Relaxed structures: HgZnSeTe

Biaxial strain was applied to HgZnSeTe in the (10-10) plane. Positive strain is tensile. Indices refer to the conventional cell of the ordered crystal (R3m). The atoms and the rest of the lattice relaxed, so that the only stress is the imposed one.

HgZnSeTe (R3m), -1% biaxial strain in the (10-10) plane, relaxed in PBEsol (VASP):
{"group": "Cm", "cell": {"a": 7.515, "b": 4.248, "c": 7.495, "beta": 110.04}, "sites": [["Hg", "2a", 0.2544, 0, 0.7719], ["Se", "2a", 0.3831, 0, 0.1439], ["Te", "2a", 0.3675, 0.5, 0.6027], ["Zn", "2a", 0.245, 0.5, 0.2315]]}

HgZnSeTe (R3m), -1% biaxial strain in the (10-10) plane, relaxed in LDA (CP2K):
{"group": "Cm", "cell": {"a": 7.451, "b": 4.211, "c": 7.443, "beta": 110.01}, "sites": [["Hg", "2a", 0.2547, 0, 0.7735], ["Se", "2a", 0.3835, 0, 0.1443], ["Te", "2a", 0.3669, 0.5, 0.6016], ["Zn", "2a", 0.2449, 0.5, 0.2306]]}

HgZnSeTe (R3m), -2% biaxial strain in the (10-10) plane, relaxed in PBEsol (VASP):
{"group": "Cm", "cell": {"a": 7.599, "b": 4.205, "c": 7.459, "beta": 110.87}, "sites": [["Hg", "2a", 0.2487, 0, 0.771], ["Se", "2a", 0.3877, 0, 0.1457], ["Te", "2a", 0.3654, 0.5, 0.6033], ["Zn", "2a", 0.2482, 0.5, 0.2301]]}

HgZnSeTe (R3m), -2% biaxial strain in the (10-10) plane, relaxed in LDA (CP2K):
{"group": "Cm", "cell": {"a": 7.534, "b": 4.168, "c": 7.406, "beta": 110.82}, "sites": [["Hg", "2a", 0.2498, 0, 0.7727], ["Se", "2a", 0.3876, 0, 0.146], ["Te", "2a", 0.3654, 0.5, 0.6021], ["Zn", "2a", 0.2472, 0.5, 0.2291]]}

HgZnSeTe (R3m), -3% biaxial strain in the (10-10) plane, relaxed in PBEsol (VASP):
{"group": "Cm", "cell": {"a": 7.681, "b": 4.162, "c": 7.418, "beta": 111.62}, "sites": [["Hg", "2a", 0.2419, 0, 0.7702], ["Se", "2a", 0.3933, 0, 0.1473], ["Te", "2a", 0.3625, 0.5, 0.6038], ["Zn", "2a", 0.2523, 0.5, 0.2287]]}

HgZnSeTe (R3m), -3% biaxial strain in the (10-10) plane, relaxed in LDA (Quantum ESPRESSO):
{"group": "Cm", "cell": {"a": 7.596, "b": 4.111, "c": 7.345, "beta": 111.51}, "sites": [["Hg", "2a", 0.2407, 0, 0.7727], ["Se", "2a", 0.3954, 0, 0.1479], ["Te", "2a", 0.3606, 0.5, 0.602], ["Zn", "2a", 0.2533, 0.5, 0.2275]]}

HgZnSeTe (R3m), -3% biaxial strain in the (10-10) plane, relaxed in r2SCAN (GPAW):
{"group": "Cm", "cell": {"a": 7.717, "b": 4.181, "c": 7.47, "beta": 111.42}, "sites": [["Hg", "2a", 0.2407, 0, 0.7698], ["Se", "2a", 0.3928, 0, 0.1464], ["Te", "2a", 0.362, 0.5, 0.6028], ["Zn", "2a", 0.2546, 0.5, 0.231]]}

HgZnSeTe (R3m), -3% biaxial strain in the (10-10) plane, other dimensions held, relaxed in PBEsol (VASP):
{"group": "Cm", "cell": {"a": 7.432, "b": 4.162, "c": 7.33, "beta": 109.75}, "sites": [["Hg", "2a", 0.2605, 0.5, 0.2257], ["Se", "2a", 0.1027, 0.5, 0.8534], ["Te", "2a", 0.143, 0, 0.3992], ["Zn", "2a", 0.2438, 0, 0.7717]]}

HgZnSeTe (R3m), -3% biaxial strain in the (10-10) plane, other dimensions held, relaxed in LDA (CP2K):
{"group": "Cm", "cell": {"a": 7.367, "b": 4.126, "c": 7.279, "beta": 109.72}, "sites": [["Hg", "2a", 0.2619, 0.5, 0.2238], ["Se", "2a", 0.1005, 0.5, 0.8531], ["Te", "2a", 0.1453, 0, 0.4005], ["Zn", "2a", 0.2423, 0, 0.7726]]}
